Relaxed structures: VS2

The crystal structure of VS2 was changed from P42/mnm to Pa-3, Pnnm or Pbcn. The composition was held, and the atoms and the lattice relaxed within each structure's symmetry.

VS2 (Pa-3), spin-polarized, unstable to distortion according to a learned potential, relaxed in PBEsol (Quantum ESPRESSO):
{"group": "Pa-3", "cell": {"a": 5.748}, "sites": [["S", "8c", 0.1333, 0.6333, 0.8667], ["V", "4a", 0, 0, 0]]}

VS2 (Pnnm), spin-polarized, relaxed in PBEsol (Quantum ESPRESSO):
{"group": "Pnnm", "cell": {"a": 5.069, "b": 5.854, "c": 3.137}, "sites": [["S", "4g", 0.2091, 0.3561, 0], ["V", "2a", 0, 0, 0]]}

VS2 (Pbcn), relaxed in PBEsol (Quantum ESPRESSO):
{"group": "Pbcn", "cell": {"a": 5.154, "b": 6.621, "c": 5.539}, "sites": [["S", "8d", 0.2273, 0.3777, 0.925], ["V", "4c", 0, 0.0966, 0.75]]}
